Relaxed structures from a DFT study of Ge on Mg's site in MgF2 (P42/mnm)

They can include metastable forms and reference structures, such as a clean host or a free molecule. Learned potentials proposed many of the starting structures, and made any amorphous part.

A periodic cell (F128GeMg63, charge +1, atomic moments summing to 0.9 μB), relaxed in r2SCAN:
192
Lattice="-9.2388 -9.2388 0 9.2388 -9.2388 0 0 -9.2388 12.1788" pbc="T T T"
F -1.385 -15.293 0
Mg 0.003 -13.856 0
F -3.223 -12.463 0
F 1.406 -12.471 -0.001
F 6.027 -12.448 -0.001
F -6.051 -10.623 0
F -1.401 -10.642 -0.001
F 3.228 -10.646 0
F 7.84 -10.635 -0.001
Mg -4.612 -9.236 0
Mg 0 -9.239 0
Mg 4.612 -9.241 0
F 6.051 -7.854 -0.001
F -7.84 -7.842 0
F -3.229 -7.832 0
F 1.401 -7.835 0
F -6.028 -6.03 0
F -1.406 -6.007 0
F 3.223 -6.014 0
Mg -4.62 -4.619 0
Mg -0.003 -4.621 0
Mg 4.619 -4.619 0
F 1.385 -3.184 0
Ge 0 0 0
F -0.904 -17.575 1.541
Mg -2.348 -16.132 1.531
F -3.716 -14.762 1.517
F 0.911 -14.788 1.517
F -5.523 -12.954 1.517
F -0.917 -12.966 1.519
F 3.714 -12.955 1.524
Mg -6.891 -11.584 1.531
Mg -2.31 -11.551 1.52
Mg 2.311 -11.551 1.52
F -3.723 -10.156 1.519
F 0.913 -10.153 1.514
F -8.336 -10.141 1.54
F 5.545 -10.149 1.517
F -5.546 -8.328 1.517
F -0.914 -8.325 1.514
F 3.723 -8.322 1.519
Mg -2.311 -6.926 1.521
Mg 2.31 -6.926 1.52
F -3.716 -5.523 1.524
F 0.916 -5.511 1.518
F -0.912 -3.689 1.517
Mg 2.349 -16.131 1.563
Mg 6.889 -11.585 1.562
F -3.203 -17.085 3.038
F 1.392 -17.086 3.036
F -1.393 -15.277 3.038
Mg 0 -13.861 3.047
F -3.223 -12.462 3.037
F 1.403 -12.469 3.036
F -7.845 -12.439 3.038
F -6.036 -10.632 3.038
F -1.4 -10.641 3.035
F 3.228 -10.642 3.036
F 7.845 -10.63 3.035
Mg -4.618 -9.239 3.047
Mg 0 -9.239 3.027
Mg 4.618 -9.238 3.047
F -3.228 -7.835 3.036
F 1.4 -7.836 3.035
F -1.402 -6.008 3.037
F 3.222 -6.015 3.038
Mg 0 -4.616 3.047
Mg -0.001 -18.478 3.139
F 3.223 -15.256 3.073
Mg -4.62 -13.858 3.052
Mg 4.619 -13.859 3.059
F 6.015 -12.462 3.072
F 0.912 -10.152 4.544
F -0.913 -8.325 4.544
F 0.912 -19.39 4.599
F -0.914 -17.565 4.599
F 3.699 -17.573 4.564
Mg -2.315 -16.163 4.582
Mg 2.308 -16.172 4.59
F -3.708 -14.769 4.561
F 0.905 -14.78 4.564
F 5.529 -14.768 4.572
F -0.912 -12.953 4.563
F -5.531 -12.946 4.561
F 3.709 -12.949 4.572
F 8.334 -12.936 4.564
Mg -6.924 -11.553 4.582
Mg -2.311 -11.551 4.557
Mg 2.311 -11.551 4.559
Mg 6.93 -11.546 4.589
F -3.712 -10.151 4.563
F 5.539 -10.143 4.564
F 3.713 -8.326 4.563
Mg -2.311 -6.926 4.559
Mg 2.31 -6.927 4.558
F 0.912 -5.524 4.563
Mg 0 -9.238 6.046
F 1.401 -21.7 6.097
F -1.398 -19.874 6.101
F 3.222 -19.878 6.097
Mg -0.001 -18.478 6.132
F -3.222 -17.077 6.097
F 1.396 -17.081 6.101
F -6.019 -15.258 6.08
F -1.401 -15.256 6.097
F 3.219 -15.258 6.099
Mg -4.62 -13.858 6.085
Mg 0 -13.858 6.089
Mg 4.619 -13.858 6.093
F -3.219 -12.458 6.08
F 1.4 -12.46 6.082
F 6.019 -12.459 6.098
F -1.397 -10.635 6.077
F 3.221 -10.639 6.081
Mg -4.62 -9.239 6.089
Mg 4.619 -9.239 6.089
F -3.222 -7.838 6.082
F 1.397 -7.842 6.078
F -1.401 -6.016 6.082
Mg 0 -4.619 6.089
F -0.912 -22.192 7.616
Mg -2.311 -20.789 7.621
Mg 2.311 -20.79 7.62
F -3.714 -19.39 7.615
F 0.912 -19.391 7.635
F -5.539 -17.573 7.615
F -0.913 -17.565 7.635
F 3.712 -17.566 7.615
Mg -6.931 -16.17 7.589
Mg -2.312 -16.165 7.62
Mg 2.31 -16.166 7.622
Mg 6.924 -16.163 7.597
F -8.335 -14.78 7.614
F -3.71 -14.767 7.607
F 0.911 -14.763 7.616
F 5.53 -14.77 7.617
F -5.53 -12.949 7.606
F -0.905 -12.937 7.614
F 3.707 -12.947 7.617
Mg 2.315 -11.553 7.597
Mg -2.308 -11.545 7.589
F 0.913 -10.151 7.579
F -3.7 -10.143 7.615
F -0.913 -8.326 7.58
Mg 0 -9.239 9.039
Mg -0.001 -23.1 9.131
F -3.223 -21.701 9.141
F 1.402 -21.708 9.142
F -1.4 -19.88 9.143
F 3.228 -19.881 9.143
Mg -4.619 -18.478 9.132
Mg 4.618 -18.477 9.131
F -7.846 -17.086 9.144
F -3.228 -17.074 9.142
F 1.4 -17.075 9.144
F 6.035 -17.085 9.14
F -6.015 -15.254 9.107
F 3.222 -15.254 9.141
F 7.845 -15.277 9.14
F -1.403 -15.248 9.142
Mg -4.62 -13.857 9.12
Mg 0 -13.855 9.132
Mg 4.619 -13.858 9.127
F -3.224 -12.46 9.106
F 1.393 -12.439 9.14
F -1.393 -10.63 9.143
F 3.202 -10.632 9.141
Mg 0 -18.477 9.151
F 8.335 -17.575 10.637
Mg -6.89 -16.131 10.616
Mg 6.891 -16.133 10.647
Mg -2.349 -11.585 10.616
Mg 2.347 -11.585 10.648
F 0.903 -10.141 10.638
F 0.911 -24.027 10.661
F -0.916 -22.205 10.66
F 3.715 -22.193 10.655
Mg -2.31 -20.79 10.658
Mg 2.31 -20.791 10.658
F -3.723 -19.394 10.659
F 0.913 -19.391 10.665
F 5.546 -19.388 10.661
F -5.546 -17.567 10.662
F -0.913 -17.564 10.665
F 3.723 -17.561 10.659
Mg -2.311 -16.165 10.658
Mg 2.31 -16.165 10.659
F -3.715 -14.761 10.654
F 0.916 -14.75 10.66
F 5.523 -14.762 10.661
F 3.716 -12.954 10.662
F -0.912 -12.928 10.661

A periodic cell (F52GeMg25, charge -2), relaxed in r2SCAN:
78
Lattice="9.2388 0 -3.0447 0 4.6194 -9.1341 4.6194 9.2388 0" pbc="T T T"
Mg 6.945 6.909 -10.66
F 8.395 10.022 -10.69
Mg 11.527 11.509 -10.652
F 10.114 12.932 -10.611
F 8.411 5.668 -10.464
F 10.24 8.282 -10.528
F 6.005 6.006 -9.157
F 6.052 10.576 -9.174
Mg 4.557 4.631 -9.127
Mg 9.236 4.575 -9.12
F 3.224 7.802 -9.133
F 7.806 7.867 -9.106
Mg 4.598 9.231 -9.133
Mg 9.266 9.203 -9.134
F 10.629 10.627 -9.113
F 7.891 12.345 -9.128
F 12.407 12.453 -9.104
Ge 0.694 4.931 -9.007
F 10.673 5.961 -8.995
F 12.967 10.108 -7.675
F 5.53 3.693 -7.639
F 8.313 5.535 -7.643
Mg 2.289 6.752 -7.624
Mg 6.91 6.902 -7.63
F 5.534 8.3 -7.628
F 10.206 8.363 -7.608
F 3.72 10.101 -7.583
F 8.32 10.078 -7.622
Mg 6.942 11.459 -7.612
Mg 11.565 11.522 -7.596
F 3.908 5.601 -7.529
F 5.477 12.646 -7.331
Mg 9.243 4.697 -6.155
F 10.581 6.166 -6.159
F 3.264 3.165 -6.104
F 7.804 3.316 -6.13
Mg 4.668 4.578 -6.084
F 6.093 5.969 -6.07
F 3.257 7.782 -6.104
F 7.868 7.794 -6.11
Mg 4.634 9.176 -6.09
Mg 9.249 9.216 -6.095
F 6.109 10.493 -6.065
F 10.497 10.727 -6.139
F 12.742 10.226 -5.026
F 10.488 4.074 -4.876
Mg 2.322 2.279 -4.592
Mg 6.91 2.308 -4.594
F 0.91 3.678 -4.563
F 5.529 3.683 -4.579
F 8.363 5.443 -4.569
F 3.752 5.497 -4.561
Mg 2.373 6.946 -4.569
Mg 6.995 6.879 -4.558
Mg 11.543 6.889 -4.555
F 5.569 8.264 -4.608
F 10.181 8.337 -4.609
F 8.335 10.092 -4.558
F 9.953 2.374 -3.489
F 1.414 1.437 -3.076
F 3.329 3.162 -3.131
F 7.704 3.278 -3.05
Mg 9.384 4.353 -3.117
F 6.109 5.9 -3.08
F 8.047 7.687 -3.112
F 3.302 7.751 -3.05
F 6.026 1.38 -3.043
Mg 4.662 4.593 -3.048
F 10.602 5.889 -3.017
F 12.303 7.68 -3.026
Mg 4.664 9.19 -3.016
Mg 9.293 9.197 -3.047
F 5.896 8.241 -1.913
F 3.697 0.915 -1.572
Mg 2.317 2.419 -1.593
F 3.717 5.474 -1.555
Mg 7.062 6.806 -1.574
F 5.511 3.669 -1.502

A periodic cell (F52GeMg25, charge -1, atomic moments summing to 0.5 μB), relaxed in r2SCAN:
78
Lattice="9.2388 0 -3.0447 0 4.6194 -9.1341 4.6194 9.2388 0" pbc="T T T"
F 8.341 10.106 -10.656
F 10.162 12.92 -10.659
Mg 6.955 6.89 -10.647
F 10.171 8.316 -10.621
Mg 11.539 11.488 -10.621
F 8.328 5.589 -10.334
F 1.504 6.21 -9.158
Mg 4.648 9.242 -9.157
F 6.056 10.601 -9.153
Mg 4.623 4.599 -9.142
F 5.988 6.019 -9.116
F 10.683 5.984 -9.113
F 3.284 7.86 -9.146
F 7.804 7.868 -9.108
Mg 9.233 9.208 -9.126
F 10.618 10.6 -9.118
F 7.899 12.389 -9.144
F 12.366 12.469 -9.086
Ge 4.809 13.722 -9.145
Mg 9.223 4.591 -8.986
F 12.961 10.155 -7.743
F 5.507 3.697 -7.624
F 3.715 5.508 -7.609
Mg 2.352 6.941 -7.597
Mg 6.931 6.912 -7.611
F 5.536 8.294 -7.644
F 10.149 8.297 -7.609
F 3.72 10.1 -7.606
F 8.338 10.113 -7.62
Mg 6.944 11.513 -7.598
Mg 11.531 11.531 -7.598
F 8.347 5.559 -7.528
F 5.517 12.623 -7.03
F 3.302 3.155 -6.07
F 7.743 3.327 -6.126
Mg 4.635 4.595 -6.094
F 6.028 5.994 -6.094
F 10.639 5.989 -6.093
F 3.244 7.819 -6.082
F 7.847 7.819 -6.083
Mg 4.66 9.202 -6.137
Mg 9.236 9.22 -6.089
F 10.552 10.669 -6.127
Mg 9.227 4.604 -6.042
F 6.168 10.444 -6.048
F 12.878 10.32 -5.073
Mg 2.335 2.28 -4.587
Mg 6.923 2.3 -4.59
F 5.54 3.693 -4.571
F 10.175 3.708 -4.574
F 3.732 5.509 -4.572
Mg 2.317 6.897 -4.57
Mg 6.947 6.899 -4.568
Mg 11.545 6.873 -4.586
F 5.525 8.255 -4.641
F 10.175 8.301 -4.586
F 8.344 5.506 -4.54
F 8.374 10.119 -4.544
F 0.917 3.668 -4.438
Mg 4.617 9.239 -3.191
F 1.473 1.366 -3.08
F 3.269 3.204 -3.076
Mg 4.655 4.594 -3.062
F 6.092 5.923 -3.075
F 3.202 7.808 -3.083
F 7.918 7.78 -3.074
F 6.04 1.379 -3.047
F 7.847 3.187 -3.048
Mg 9.248 4.559 -3.03
F 10.609 5.957 -3.038
F 12.428 7.587 -3.032
Mg 9.28 9.206 -3.05
F 5.584 8.198 -1.921
Mg 2.366 2.333 -1.568
F 3.727 5.486 -1.565
F 3.733 0.886 -1.537
F 5.552 3.681 -1.537
Mg 6.963 6.899 -1.546

A periodic cell (F52GeMg25, charge -1, atomic moments summing to 0.5 μB), relaxed in r2SCAN:
78
Lattice="9.2388 0 -3.0447 0 4.6194 -9.1341 4.6194 9.2388 0" pbc="T T T"
Mg 6.883 6.914 -10.591
F 10.138 8.325 -10.562
F 8.316 10.121 -10.607
Mg 11.496 11.463 -10.571
F 10.142 12.924 -10.611
F 8.304 5.666 -10.164
Mg 4.583 4.588 -9.089
F 5.94 6.02 -9.066
F 1.384 6.243 -9.098
F 3.254 7.834 -9.1
F 7.751 7.902 -9.057
Mg 4.609 9.24 -9.104
Mg 9.198 9.216 -9.073
F 6.013 10.609 -9.089
F 10.595 10.601 -9.056
F 7.825 12.415 -9.096
F 12.405 12.431 -9.066
Mg 9.27 4.555 -8.967
F 10.682 5.979 -9.05
F 12.952 10.123 -7.673
F 5.492 3.676 -7.589
F 3.682 5.494 -7.561
Mg 2.308 6.921 -7.557
Mg 6.919 6.899 -7.574
F 5.516 8.294 -7.589
F 10.129 8.289 -7.572
F 3.678 10.084 -7.558
F 8.326 10.122 -7.554
Mg 6.926 11.511 -7.557
Mg 11.536 11.519 -7.553
F 8.338 5.529 -7.501
F 0.955 3.529 -7.192
F 7.716 3.325 -6.083
Mg 4.619 4.588 -6.054
F 6.018 5.978 -6.06
F 10.619 5.982 -6.066
Mg 4.631 9.196 -6.091
F 10.592 10.62 -6.061
F 3.281 3.153 -6.02
Mg 9.209 4.591 -6.013
F 3.224 7.81 -6.045
F 7.842 7.798 -6.047
Mg 9.234 9.197 -6.046
F 6.09 10.509 -6.022
F 8.405 1.16 -5.048
F 5.525 8.239 -4.615
Mg 2.337 2.265 -4.541
Mg 6.915 2.277 -4.531
F 5.523 3.683 -4.538
F 10.148 3.707 -4.541
F 3.719 5.508 -4.524
F 8.332 5.498 -4.504
Mg 11.51 6.846 -4.546
Mg 2.313 6.907 -4.525
Mg 6.937 6.877 -4.529
F 10.158 8.296 -4.52
F 8.346 10.096 -4.533
F 0.905 3.635 -4.419
F 1.502 1.323 -3.059
Mg 4.668 9.186 -3.136
Ge 8.857 0.187 -3.007
F 5.877 1.474 -2.988
F 3.241 3.19 -3.019
F 7.803 3.208 -2.988
Mg 4.631 4.579 -3.017
Mg 9.22 4.556 -2.983
F 6.064 5.916 -3.039
F 10.579 5.945 -2.993
F 12.386 7.556 -2.987
F 3.178 7.822 -3.019
F 7.879 7.776 -3.03
Mg 9.225 9.208 -2.999
F 5.545 8.178 -1.802
F 3.678 0.862 -1.469
Mg 2.312 2.299 -1.508
F 5.52 3.707 -1.475
F 3.685 5.47 -1.524
Mg 6.909 6.897 -1.495

A periodic cell (F52GeMg25, charge +2), relaxed in HSE06:
78
Lattice="9.2388 0 -3.0447 0 4.6194 -9.1341 4.6194 9.2388 0" pbc="T T T"
F 8.388 5.468 -10.836
Mg 6.845 7.013 -10.663
F 10.179 8.289 -10.674
F 10.17 12.946 -10.673
F 8.381 10.1 -10.639
Mg 11.49 11.498 -10.588
F 6.063 6 -9.169
F 10.623 5.993 -9.179
F 7.873 7.773 -9.167
F 12.474 12.482 -9.168
Mg 4.647 4.613 -9.139
F 1.277 5.891 -9.138
F 3.183 7.806 -9.143
Mg 4.596 9.249 -9.141
Mg 9.279 9.172 -9.121
F 10.644 10.613 -9.088
F 6.019 10.658 -9.14
F 7.84 12.453 -9.145
Mg 9.24 4.617 -9.024
F 5.474 13.003 -7.797
F 5.532 3.707 -7.604
F 3.692 5.531 -7.649
F 8.313 5.509 -7.584
Mg 6.927 6.932 -7.606
Mg 2.379 6.969 -7.563
F 5.523 8.335 -7.647
F 10.17 8.298 -7.591
F 8.371 10.094 -7.614
F 3.702 10.177 -7.633
F 12.965 10.177 -7.635
Mg 7.029 11.466 -7.633
Mg 11.546 11.554 -7.586
F 3.173 3.252 -6.136
Mg 4.602 4.644 -6.106
Mg 9.225 4.603 -6.054
F 6.01 6.03 -6.093
F 10.631 5.997 -6.116
F 7.853 7.827 -6.085
F 3.231 7.86 -6.063
Mg 9.261 9.213 -6.072
Mg 4.638 9.255 -6.124
F 6.004 10.687 -6.139
F 7.858 3.171 -6.04
F 10.689 10.606 -6.042
Mg 2.317 2.303 -4.591
F 5.492 3.764 -4.564
F 3.694 5.56 -4.586
Mg 2.312 6.929 -4.567
Mg 6.936 6.925 -4.573
Mg 11.483 6.888 -4.617
F 5.55 8.348 -4.594
F 8.331 10.15 -4.575
Mg 6.835 2.392 -4.544
F 0.898 3.68 -4.543
F 10.162 3.682 -4.546
F 8.341 5.523 -4.531
F 10.171 8.327 -4.528
F 8.384 0.853 -4.384
Mg 4.623 9.241 -3.153
F 3.219 3.244 -3.089
Mg 4.584 4.685 -3.057
F 1.39 1.375 -3.012
F 6.022 1.405 -3.034
F 7.842 3.201 -3.038
Mg 9.268 4.607 -3.038
F 5.989 6.085 -3.011
F 10.681 6.052 -3.035
F 3.241 7.864 -2.999
F 7.8 7.857 -3.01
F 12.589 7.967 -3.039
Mg 9.214 9.245 -3.039
Mg 2.371 2.358 -1.589
F 3.694 0.912 -1.505
F 5.483 3.757 -1.539
F 3.685 5.57 -1.504
Mg 7.02 6.844 -1.516
F 5.473 8.386 -1.341
Ge 0.003 0.005 -0.001

A periodic cell (F52GeMg25, charge +1, net moment 1 μB), relaxed in HSE06:
78
Lattice="9.2388 0 -3.0447 0 4.6194 -9.1341 4.6194 9.2388 0" pbc="T T T"
F 8.347 5.523 -10.658
Mg 6.892 6.975 -10.651
F 10.173 8.317 -10.659
F 10.157 12.948 -10.658
F 8.355 10.126 -10.644
Mg 11.513 11.518 -10.621
F 10.644 6.019 -9.151
Mg 4.636 4.627 -9.135
Mg 9.245 4.625 -9.054
F 1.403 6.012 -9.137
F 6.034 6.025 -9.143
F 3.225 7.843 -9.138
F 7.854 7.822 -9.143
Mg 9.263 9.207 -9.124
Mg 4.621 9.259 -9.14
F 10.641 10.629 -9.11
F 6.018 10.675 -9.137
F 7.83 12.474 -9.139
F 12.463 12.471 -9.146
F 0.908 3.725 -7.615
F 5.532 3.714 -7.611
F 3.711 5.54 -7.624
F 8.327 5.527 -7.587
Mg 6.933 6.938 -7.606
Mg 2.364 6.968 -7.584
F 5.537 8.346 -7.632
F 10.164 8.318 -7.601
F 8.352 10.13 -7.616
F 3.711 10.168 -7.623
F 12.964 10.17 -7.634
Mg 6.989 11.516 -7.613
Mg 11.55 11.558 -7.602
F 3.218 3.234 -6.103
F 7.845 3.211 -6.072
Mg 4.622 4.638 -6.095
Mg 9.236 4.614 -6.065
F 6.023 6.031 -6.091
F 10.639 6.01 -6.105
F 7.853 7.839 -6.087
F 3.236 7.86 -6.074
Mg 9.254 9.232 -6.083
Mg 4.64 9.256 -6.113
F 10.656 10.637 -6.075
F 6.03 10.66 -6.106
Mg 2.325 2.312 -4.575
Mg 6.888 2.353 -4.564
F 5.524 3.74 -4.562
F 10.165 3.703 -4.556
F 3.712 5.552 -4.577
Mg 2.318 6.935 -4.567
Mg 6.943 6.932 -4.572
Mg 11.511 6.902 -4.595
F 5.548 8.344 -4.59
F 10.164 8.33 -4.554
F 12.966 10.145 -4.566
F 8.344 10.155 -4.567
F 0.912 3.7 -4.545
F 8.339 5.524 -4.546
F 3.234 3.241 -3.067
Mg 4.612 4.662 -3.054
Mg 4.629 9.247 -3.123
F 1.413 1.398 -3.032
F 6.044 1.396 -3.039
F 7.856 3.197 -3.041
Mg 9.255 4.61 -3.038
F 6.021 6.048 -3.035
F 10.651 6.027 -3.04
F 7.841 7.845 -3.035
F 3.232 7.85 -3.027
F 12.475 7.858 -3.041
Mg 9.239 9.243 -3.043
Mg 2.361 2.352 -1.557
F 3.719 0.923 -1.52
F 5.521 3.744 -1.534
F 3.704 5.554 -1.518
Mg 6.985 6.894 -1.528
F 5.529 8.345 -1.519
Ge 0.008 0.009 -0.001

A periodic cell (F52GeMg25), relaxed in HSE06:
78
Lattice="9.2388 0 -3.0447 0 4.6194 -9.1341 4.6194 9.2388 0" pbc="T T T"
Mg 6.896 6.959 -10.638
F 10.169 8.331 -10.642
F 8.339 10.123 -10.646
Mg 11.506 11.511 -10.628
F 10.139 12.941 -10.638
F 8.267 5.58 -10.46
Mg 4.614 4.64 -9.132
Mg 9.242 4.623 -9.057
F 10.654 6.037 -9.134
F 1.529 6.127 -9.133
F 5.978 6.062 -9.116
F 3.273 7.89 -9.137
F 7.816 7.87 -9.121
Mg 9.246 9.216 -9.123
Mg 4.641 9.284 -9.14
F 10.625 10.623 -9.111
F 6.025 10.685 -9.135
F 7.826 12.484 -9.137
F 12.446 12.455 -9.127
F 12.959 10.169 -7.651
F 5.526 3.721 -7.623
F 3.723 5.546 -7.596
F 8.327 5.541 -7.571
Mg 6.928 6.939 -7.606
Mg 2.371 6.981 -7.59
F 10.153 8.322 -7.602
F 5.546 8.358 -7.622
F 8.339 10.138 -7.617
F 3.714 10.16 -7.609
Mg 6.976 11.538 -7.596
Mg 11.543 11.556 -7.609
F 0.967 3.66 -7.42
F 3.269 3.204 -6.074
F 7.809 3.254 -6.098
Mg 4.633 4.628 -6.091
Mg 9.232 4.612 -6.069
F 6.026 6.027 -6.088
F 10.634 6.003 -6.108
F 7.852 7.84 -6.089
F 3.243 7.866 -6.069
Mg 9.241 9.242 -6.087
Mg 4.645 9.258 -6.108
F 6.069 10.615 -6.079
F 10.599 10.67 -6.105
F 12.895 10.201 -4.767
Mg 2.331 2.312 -4.567
Mg 6.899 2.333 -4.583
F 5.536 3.732 -4.561
F 10.166 3.711 -4.569
F 3.72 5.546 -4.578
F 8.331 5.512 -4.553
Mg 2.316 6.933 -4.569
Mg 6.949 6.93 -4.572
Mg 11.51 6.894 -4.591
F 5.55 8.327 -4.606
F 10.156 8.327 -4.58
F 8.35 10.15 -4.554
F 0.917 3.701 -4.526
F 3.25 3.246 -3.067
Mg 4.629 4.656 -3.056
F 6.06 6 -3.06
F 3.218 7.83 -3.053
F 7.894 7.813 -3.06
Mg 4.632 9.242 -3.122
F 1.429 1.412 -3.045
F 6.047 1.389 -3.043
F 7.859 3.179 -3.043
Mg 9.24 4.588 -3.038
F 10.61 5.988 -3.043
F 12.355 7.747 -3.041
Mg 9.262 9.23 -3.046
F 5.591 8.279 -1.711
F 3.739 0.93 -1.54
Mg 2.373 2.36 -1.548
F 5.539 3.749 -1.536
F 3.713 5.544 -1.536
Mg 6.978 6.912 -1.54
Ge 0.005 0.01 0

A periodic cell (F52GeMg25, charge -1, net moment 1 μB), relaxed in HSE06:
78
Lattice="9.2388 0 -3.0447 0 4.6194 -9.1341 4.6194 9.2388 0" pbc="T T T"
Mg 6.923 6.923 -10.645
F 10.14 8.323 -10.623
F 8.336 10.151 -10.646
Mg 11.517 11.502 -10.609
F 10.122 12.927 -10.648
F 8.312 5.611 -10.36
F 1.494 6.202 -9.161
Mg 4.631 9.269 -9.15
Mg 4.599 4.624 -9.135
F 5.985 6.033 -9.114
F 10.685 6 -9.114
F 3.254 7.896 -9.146
F 7.783 7.897 -9.118
Mg 9.226 9.227 -9.124
F 6.039 10.631 -9.142
F 10.621 10.609 -9.109
F 7.816 12.468 -9.131
F 12.349 12.498 -9.091
Mg 9.238 4.595 -9.014
F 12.973 10.179 -7.747
F 5.471 3.696 -7.635
F 3.716 5.543 -7.601
F 8.369 5.6 -7.557
Mg 6.929 6.931 -7.614
Mg 2.338 6.957 -7.602
F 5.519 8.307 -7.644
F 10.127 8.307 -7.608
F 3.721 10.134 -7.603
F 8.348 10.142 -7.623
Mg 6.948 11.518 -7.587
Mg 11.537 11.554 -7.588
F 5.537 12.612 -7.033
F 3.301 3.179 -6.06
F 7.664 3.436 -6.141
Mg 4.634 4.613 -6.093
F 6.034 6.01 -6.096
F 10.643 6.006 -6.091
F 3.22 7.85 -6.088
F 7.83 7.848 -6.082
Mg 4.655 9.222 -6.131
Mg 9.232 9.242 -6.084
F 10.57 10.673 -6.116
Mg 9.207 4.635 -6.047
F 6.193 10.427 -6.039
F 8.346 1.265 -5.151
Mg 2.329 2.303 -4.59
Mg 6.919 2.338 -4.59
F 5.517 3.714 -4.553
F 10.141 3.723 -4.575
F 3.736 5.55 -4.571
Mg 2.313 6.929 -4.567
Mg 6.934 6.926 -4.564
Mg 11.524 6.898 -4.577
F 5.494 8.257 -4.622
F 10.147 8.312 -4.575
F 8.344 5.551 -4.534
F 8.393 10.16 -4.545
F 0.889 3.675 -4.431
Mg 4.628 9.262 -3.163
F 1.522 1.353 -3.091
F 3.241 3.249 -3.068
Mg 4.637 4.629 -3.054
F 6.079 5.96 -3.061
F 7.876 7.825 -3.063
F 3.176 7.86 -3.063
Ge 9.226 0.006 -3.05
F 6.044 1.391 -3.047
F 7.822 3.228 -3.034
Mg 9.23 4.588 -3.027
F 10.608 5.959 -3.032
F 12.365 7.652 -3.016
Mg 9.261 9.233 -3.043
F 5.547 8.246 -1.815
Mg 2.343 2.352 -1.568
F 3.722 5.534 -1.555
F 3.741 0.931 -1.529
F 5.526 3.707 -1.531
Mg 6.936 6.936 -1.532

A periodic cell (F52GeMg25, charge -2), relaxed in HSE06:
78
Lattice="9.2388 0 -3.0447 0 4.6194 -9.1341 4.6194 9.2388 0" pbc="T T T"
F 8.361 10.147 -10.651
F 10.115 12.921 -10.658
Mg 6.885 6.964 -10.632
F 10.147 8.323 -10.617
Mg 11.533 11.494 -10.578
F 8.232 5.675 -10.369
Mg 9.264 4.551 -9.176
F 1.461 6.274 -9.21
F 3.256 7.891 -9.161
F 6.054 10.59 -9.153
F 7.646 3.324 -9.076
Mg 4.596 4.608 -9.137
F 5.96 6.04 -9.101
F 7.763 7.943 -9.112
Mg 9.241 9.236 -9.121
Mg 4.608 9.274 -9.132
F 10.638 10.605 -9.084
F 7.83 12.435 -9.147
F 12.975 10.158 -7.777
F 5.411 3.643 -7.645
F 3.718 5.53 -7.605
F 8.419 5.638 -7.642
Mg 2.325 6.925 -7.627
Mg 6.946 6.92 -7.622
F 5.51 8.277 -7.648
F 10.122 8.303 -7.608
F 3.702 10.079 -7.573
F 8.38 10.176 -7.632
Mg 6.906 11.523 -7.606
Mg 11.588 11.579 -7.542
F 5.387 12.176 -6.75
F 7.489 3.676 -6.185
F 3.253 3.203 -6.083
Mg 4.657 4.586 -6.093
Mg 9.171 4.666 -6.085
F 1.461 5.969 -6.084
F 6.019 6.03 -6.098
F 10.642 6.036 -6.085
F 3.22 7.816 -6.1
F 7.844 7.83 -6.078
F 12.4 7.887 -6.101
Mg 4.686 9.182 -6.095
Mg 9.226 9.257 -6.082
F 10.639 10.635 -6.088
F 6.357 10.196 -6.001
F 8.529 1.735 -5.463
Mg 2.282 2.28 -4.636
Mg 6.99 2.298 -4.557
F 10.167 3.79 -4.603
F 3.746 5.545 -4.575
Mg 2.314 6.924 -4.57
Mg 6.917 6.939 -4.554
Mg 11.534 6.925 -4.558
F 10.14 8.316 -4.564
F 5.501 3.669 -4.539
F 8.352 5.583 -4.53
F 5.445 8.22 -4.537
F 8.454 10.205 -4.543
F 0.883 3.689 -4.405
F 3.226 3.252 -3.095
Mg 4.627 4.616 -3.06
F 6.095 5.923 -3.062
F 7.89 7.822 -3.068
F 6.238 10.519 -3.109
Ge 9.209 0.015 -3.049
F 6.013 1.429 -3.017
F 7.809 3.269 -3.016
Mg 9.25 4.588 -3.044
F 10.606 5.965 -3.014
F 12.39 7.587 -2.978
Mg 4.595 9.317 -3.01
Mg 9.258 9.25 -3.037
F 5.604 8.195 -1.795
Mg 2.325 2.364 -1.603
F 3.715 5.534 -1.563
F 3.742 0.936 -1.514
F 5.497 3.72 -1.522
Mg 6.961 6.905 -1.538
